Relaxed structures: CuMoO4

In CuMoO4, one Cu atom in 4 was replaced by Ti or Cd. All runs used one cell of 24 atoms, in which the atoms and the lattice relaxed.

CuMoO4 (P-1), spin-polarized, not the ground state, relaxed in PBE0:
{"group": "P-1", "cell": {"a": 4.84, "b": 4.86, "c": 5.962, "alpha": 88.32, "beta": 78.48, "gamma": 86.09}, "sites": [["Cu", "2i", 0.0141, 0.246, 0.3486], ["Mo", "2i", 0.4613, 0.2606, 0.8279], ["O", "2i", 0.2341, 0.8972, 0.3771], ["O", "2i", 0.2536, 0.4351, 0.6575], ["O", "2i", 0.2867, 0.9629, 0.9121], ["O", "2i", 0.2927, 0.427, 0.1247]]}

Ti substituting for Cu in CuMoO4 (P-1), 1 in 4, spin-polarized, not the ground state, relaxed in r2SCAN:
24
Lattice="-4.4953 4.9431 0.2178 4.7866 4.8252 -0.2945 4.0617 -0.0857 -5.9759" pbc="T T T"
O 7.766 5.107 -5.476
O 5.647 6.915 -5.491
O 2.983 5.077 -5.357
O 5.414 1.971 -5.33
Mo 6.656 3.548 -5.084
Mo 2.023 3.59 -4.89
Cu 4.44 6.021 -4.141
O 5.531 4.316 -3.94
Ti -0.215 6.031 -3.92
O 3.34 7.684 -3.855
O 3.234 2.742 -3.846
O 0.867 4.43 -3.693
O 3.467 5.328 -2.351
O 1.038 6.827 -2.337
O 1.004 1.993 -2.158
O -1.139 5.377 -2.195
Cu 4.535 3.625 -2.142
Cu -0.053 3.66 -1.888
Mo 2.294 6.123 -1.265
Mo -2.278 6.114 -0.977
O 1.456 4.613 -0.667
O -1.319 2.807 -0.605
O -1.198 7.649 -0.569
O -3.257 4.642 -0.455

Ti substituting for Cu in CuMoO4 (P-1), 1 in 4, spin-polarized, not the ground state, relaxed in HSE06:
24
Lattice="-4.5397 4.9216 0.1341 4.8664 4.8341 -0.1913 3.9931 -0.0811 -6.0183" pbc="T T T"
O 2.865 5.02 -5.452
O 5.677 6.967 -5.545
O 5.407 1.948 -5.275
O 7.877 5.094 -5.298
Mo 1.941 3.552 -4.956
Mo 6.733 3.597 -5.046
Cu 4.352 5.921 -4.296
O 3.126 2.713 -3.953
O 5.559 4.266 -3.962
Ti -0.239 6.041 -3.974
O 3.295 7.666 -3.897
O 0.79 4.372 -3.716
O 1.009 6.751 -2.388
O 3.481 5.4 -2.312
O -1.198 5.34 -2.206
O 1.029 2.076 -2.022
Cu -0.174 3.609 -2.04
Cu 4.627 3.696 -1.94
Mo 2.291 6.169 -1.314
Mo -2.327 6.109 -0.991
O -1.365 2.835 -0.714
O 1.606 4.693 -0.593
O -3.288 4.674 -0.478
O -1.235 7.587 -0.538

Cd substituting for Cu in CuMoO4 (P-1), 1 in 4, spin-polarized, not the ground state, relaxed in r2SCAN:
24
Lattice="-4.6154 4.8671 -0.0483 5.1123 4.913 0.0192 3.8769 -0.0259 -5.8226" pbc="T T T"
O 7.615 5.094 -5.398
O 5.567 2.214 -5.151
O 2.857 5.124 -5.219
O 5.774 6.976 -5.119
Mo 2.023 3.623 -4.784
Mo 6.775 3.617 -4.786
Cd -0.478 5.794 -4.188
O 3.392 7.716 -3.858
Cu 4.578 6.145 -3.823
O 3.164 2.845 -3.713
O 5.623 4.471 -3.608
O 0.832 4.192 -3.507
O 3.596 5.432 -2.247
Cu 4.595 3.715 -2.073
O -1.236 5.189 -2.132
O 1.239 7.078 -2.055
O 1.027 2.007 -2.032
Cu -0.127 3.573 -1.932
Mo -2.365 6.12 -1.075
Mo 2.363 6.18 -1.043
O -1.14 7.687 -0.806
O -1.354 2.777 -0.674
O 1.476 4.721 -0.614
O -3.309 4.762 -0.383

Cd substituting for Cu in CuMoO4 (P-1), 1 in 4, spin-polarized, not the ground state, relaxed in PBEsol:
24
Lattice="-4.5892 4.8268 -0.0261 5.1134 4.9013 0.0589 3.8566 -0.0507 -5.8272" pbc="T T T"
O 7.611 5.069 -5.392
O 2.848 5.083 -5.231
O 5.546 2.176 -5.134
O 5.781 6.936 -5.064
Mo 2.002 3.581 -4.775
Mo 6.73 3.596 -4.786
Cd -0.499 5.726 -4.177
Cu 4.576 6.122 -3.78
O 3.385 7.649 -3.841
O 3.16 2.817 -3.701
O 5.603 4.455 -3.582
O 0.833 4.158 -3.478
O 3.598 5.397 -2.222
Cu 4.58 3.684 -2.064
O -1.21 5.123 -2.109
O 1.034 1.992 -1.992
O 1.256 7.053 -1.981
Cu -0.114 3.525 -1.918
Mo -2.316 6.058 -1.023
Mo 2.401 6.153 -0.987
O -1.12 7.637 -0.767
O -1.339 2.747 -0.656
O 1.508 4.688 -0.537
O -3.283 4.703 -0.334

Cd substituting for Cu in CuMoO4 (P-1), 1 in 4, spin-polarized, not the ground state, relaxed in PBE0:
24
Lattice="-4.6653 4.8194 -0.1301 5.2287 4.9238 0.1458 3.8183 -0.0232 -5.8241" pbc="T T T"
O 2.787 5.064 -5.252
O 7.644 5.055 -5.314
O 5.583 2.209 -5.069
O 5.832 6.963 -5.025
Mo 1.967 3.585 -4.814
Mo 6.799 3.595 -4.716
Cd -0.609 5.699 -4.308
O 3.353 7.661 -3.884
O 3.098 2.817 -3.763
Cu 4.614 6.127 -3.761
O 0.76 4.155 -3.564
O 5.658 4.445 -3.544
O -1.268 5.189 -2.167
O 3.665 5.45 -2.166
O 1.078 2.039 -1.952
Cu 4.658 3.724 -1.982
Cu -0.148 3.574 -1.947
O 1.338 7.099 -1.928
Mo -2.383 6.1 -1.099
Mo 2.443 6.189 -0.953
O -1.149 7.64 -0.823
O -1.379 2.756 -0.704
O 1.557 4.754 -0.545
O -3.315 4.753 -0.42

Cd substituting for Cu in CuMoO4 (P-1), 1 in 4, spin-polarized, not the ground state, relaxed in HSE06:
24
Lattice="-4.6688 4.8153 -0.1342 5.2408 4.9275 0.157 3.8154 -0.0238 -5.8265" pbc="T T T"
O 2.784 5.06 -5.258
O 7.652 5.055 -5.309
O 5.587 2.209 -5.064
O 5.84 6.964 -5.018
Mo 1.963 3.582 -4.819
Mo 6.804 3.595 -4.712
Cd -0.617 5.692 -4.315
O 3.355 7.657 -3.885
O 3.095 2.814 -3.769
Cu 4.62 6.128 -3.755
O 0.756 4.153 -3.568
O 5.664 4.446 -3.538
O -1.269 5.188 -2.168
O 3.673 5.451 -2.159
Cu 4.667 3.726 -1.974
O 1.083 2.043 -1.944
Cu -0.149 3.573 -1.949
O 1.347 7.101 -1.918
Mo -2.381 6.098 -1.097
Mo 2.453 6.192 -0.944
O -1.147 7.638 -0.822
O -1.381 2.753 -0.706
O 1.567 4.758 -0.535
O -3.316 4.752 -0.42
